Relaxed structures: ZrNbAl4

In ZrNbAl4, every Zr atom was replaced by Ti, Hf or Ta. Each began in the structure of ZrNbAl4, and the atoms and the lattice relaxed within its symmetry.

ZrNbAl4 (F-43m), relaxed in WC (GPAW):
{"group": "F-43m", "cell": {"a": 7.339}, "sites": [["Al", "16e", 0.1251, 0.1251, 0.6251], ["Nb", "4c", 0.25, 0.25, 0.25], ["Zr", "4a", 0, 0, 0]]}

ZrNbAl4 (F-43m), relaxed in SCAN (GPAW):
{"group": "F-43m", "cell": {"a": 7.354}, "sites": [["Al", "16e", 0.1252, 0.1252, 0.6252], ["Nb", "4c", 0.25, 0.25, 0.25], ["Zr", "4a", 0, 0, 0]]}

TiNbAl4 (F-43m), relaxed in WC (GPAW):
{"group": "F-43m", "cell": {"a": 7.22}, "sites": [["Al", "16e", 0.1252, 0.1252, 0.6252], ["Nb", "4c", 0.25, 0.25, 0.25], ["Ti", "4a", 0, 0, 0]]}

TiNbAl4 (F-43m), relaxed in OFR2 (VASP):
{"group": "F-43m", "cell": {"a": 7.207}, "sites": [["Al", "16e", 0.1253, 0.1253, 0.6253], ["Nb", "4c", 0.25, 0.25, 0.25], ["Ti", "4a", 0, 0, 0]]}

TiNbAl4 (F-43m), relaxed in SCAN (GPAW):
{"group": "F-43m", "cell": {"a": 7.227}, "sites": [["Al", "16e", 0.1254, 0.1254, 0.6254], ["Nb", "4c", 0.25, 0.25, 0.25], ["Ti", "4a", 0, 0, 0]]}

HfNbAl4 (F-43m), relaxed in PBEsol (our DFT code):
{"group": "F-43m", "cell": {"a": 7.305}, "sites": [["Al", "16e", 0.1254, 0.1254, 0.6254], ["Hf", "4a", 0, 0, 0], ["Nb", "4c", 0.25, 0.25, 0.25]]}

HfNbAl4 (F-43m), relaxed in WC (GPAW):
{"group": "F-43m", "cell": {"a": 7.316}, "sites": [["Al", "16e", 0.1254, 0.1254, 0.6254], ["Hf", "4a", 0, 0, 0], ["Nb", "4c", 0.25, 0.25, 0.25]]}

HfNbAl4 (F-43m), relaxed in OFR2 (VASP):
{"group": "F-43m", "cell": {"a": 7.297}, "sites": [["Al", "16e", 0.1254, 0.1254, 0.6254], ["Hf", "4a", 0, 0, 0], ["Nb", "4c", 0.25, 0.25, 0.25]]}

HfNbAl4 (F-43m), relaxed in SCAN (GPAW):
{"group": "F-43m", "cell": {"a": 7.314}, "sites": [["Al", "16e", 0.1255, 0.1255, 0.6255], ["Hf", "4a", 0, 0, 0], ["Nb", "4c", 0.25, 0.25, 0.25]]}

TaNbAl4 (F-43m), relaxed in PBEsol (our DFT code):
{"group": "F-43m", "cell": {"a": 7.195}, "sites": [["Al", "16e", 0.1252, 0.1252, 0.6252], ["Nb", "4c", 0.25, 0.25, 0.25], ["Ta", "4a", 0, 0, 0]]}

TaNbAl4 (F-43m), relaxed in WC (GPAW):
{"group": "F-43m", "cell": {"a": 7.206}, "sites": [["Al", "16e", 0.1252, 0.1252, 0.6252], ["Nb", "4c", 0.25, 0.25, 0.25], ["Ta", "4a", 0, 0, 0]]}

TaNbAl4 (F-43m), relaxed in OFR2 (VASP):
{"group": "F-43m", "cell": {"a": 7.189}, "sites": [["Al", "16e", 0.1252, 0.1252, 0.6252], ["Nb", "4c", 0.25, 0.25, 0.25], ["Ta", "4a", 0, 0, 0]]}

TaNbAl4 (F-43m), relaxed in SCAN (GPAW):
{"group": "F-43m", "cell": {"a": 7.202}, "sites": [["Al", "16e", 0.1252, 0.1252, 0.6252], ["Nb", "4c", 0.25, 0.25, 0.25], ["Ta", "4a", 0, 0, 0]]}

TaNbAl4 (F-43m), held on the lattice of ZrNbAl4, relaxed in r2SCAN (our DFT code):
{"group": "F-43m", "cell": {"a": 7.363}, "sites": [["Al", "16e", 0.1252, 0.1252, 0.6252], ["Nb", "4c", 0.25, 0.25, 0.25], ["Ta", "4a", 0, 0, 0]]}

TaNbAl4 (F-43m), held on the lattice of ZrNbAl4, relaxed in PBEsol (our DFT code):
{"group": "F-43m", "cell": {"a": 7.332}, "sites": [["Al", "16e", 0.1252, 0.1252, 0.6252], ["Nb", "4c", 0.25, 0.25, 0.25], ["Ta", "4a", 0, 0, 0]]}

TaNbAl4 (F-43m), held on the lattice of ZrNbAl4, relaxed in WC (GPAW):
{"group": "F-43m", "cell": {"a": 7.339}, "sites": [["Al", "16e", 0.1252, 0.1252, 0.6252], ["Nb", "4c", 0.25, 0.25, 0.25], ["Ta", "4a", 0, 0, 0]]}

TaNbAl4 (F-43m), held on the lattice of ZrNbAl4, relaxed in OFR2 (VASP):
{"group": "F-43m", "cell": {"a": 7.331}, "sites": [["Al", "16e", 0.1252, 0.1252, 0.6252], ["Nb", "4c", 0.25, 0.25, 0.25], ["Ta", "4a", 0, 0, 0]]}

TaNbAl4 (F-43m), held on the lattice of ZrNbAl4, relaxed in SCAN (GPAW):
{"group": "F-43m", "cell": {"a": 7.354}, "sites": [["Al", "16e", 0.1252, 0.1252, 0.6252], ["Nb", "4c", 0.25, 0.25, 0.25], ["Ta", "4a", 0, 0, 0]]}
